Relaxed structures: ScInS2

The outermost plane of S on both faces of a (11-20) film of ScInS2 was replaced by O, Se or Te. The film has 16 atoms in its cell. They relaxed, at the in-plane lattice that an earlier step gave it.

A (11-20) film of ScInS2, about 7 Å thick (on the ordered crystal's own axes), relaxed in PBEsol (VASP):
16
Lattice="7.7118 0 0 -1.7445 6.1088 0 0 0 18.5019" pbc="T T F"
S 6.151 0.919 6.212
S -0.119 5.396 6.383
Sc -0.854 3.141 6.86
In 3.676 1.739 7.013
Sc 7.622 0.049 8.072
In 2.008 4.904 8.088
S 5.124 3.766 8.425
S 0.773 2.465 8.502
S -0.099 5.519 10
S 5.997 0.712 10.077
In 2.88 1.85 10.414
Sc 6.75 3.103 10.43
In 2.804 4.793 11.489
Sc 0.018 0.087 11.642
S 0.753 2.341 12.119
S 5.279 3.974 12.289

A (11-20) film of ScInS2, about 7 Å thick (on the ordered crystal's own axes), with O for the outermost S, relaxed in PBEsol (VASP):
16
Lattice="7.7118 0 0 -1.7445 6.1088 0 0 0 19.0763" pbc="T T F"
In 4.215 1.588 6.797
O 6.497 1.207 6.972
O -0.548 5.081 7.136
Sc 6.811 3.146 7.401
In 1.592 5.122 8.063
Sc 7.56 0.036 8.154
S 1.003 2.489 8.755
S 4.963 3.71 8.828
S 5.835 0.656 10.248
S 0.131 5.544 10.321
Sc 6.688 3.091 10.923
In 2.464 2.068 11.014
Sc 7.683 0.091 11.676
O 0.324 2.027 11.94
O 5.625 4.261 12.105
In 3.343 4.642 12.28

A (11-20) film of ScInS2, about 7 Å thick (on the ordered crystal's own axes), with Se for the outermost S, relaxed in PBEsol (VASP):
16
Lattice="7.7118 0 0 -1.7445 6.1088 0 0 0 19.0763" pbc="T T F"
Se 5.956 0.736 6.51
Se 0.053 5.467 6.629
In 3.355 2.003 6.727
Sc -0.842 3.075 7.088
Sc 7.664 0.005 8.482
In 2.248 4.973 8.483
S 5.155 3.707 8.644
S 0.791 2.414 8.713
S 6.028 0.653 10.433
S -0.081 5.468 10.363
In 3.12 1.919 10.593
Sc 6.792 3.059 10.594
Sc 0.031 0.021 11.989
In 2.483 5.057 12.35
Se 0.925 2.412 12.447
Se 5.084 3.79 12.566

A (11-20) film of ScInS2, about 7 Å thick (on the ordered crystal's own axes), with Te for the outermost S, relaxed in PBEsol (VASP):
16
Lattice="7.7118 0 0 -1.7445 6.1088 0 0 0 19.0763" pbc="T T F"
Te 5.837 0.563 6.283
Te 0.134 5.541 6.391
In 3.275 2.288 6.62
Sc -0.826 3.016 7.036
In 2.312 4.996 8.495
S 5.191 3.654 8.625
Sc 5.934 6.066 8.557
S 0.779 2.365 8.701
S -0.093 5.42 10.375
S 6.064 0.599 10.452
Sc 6.806 3.011 10.52
In 3.184 1.941 10.582
Sc -1.698 6.07 12.041
In 2.403 5.342 12.456
Te 1.006 2.487 12.685
Te 4.965 3.617 12.793
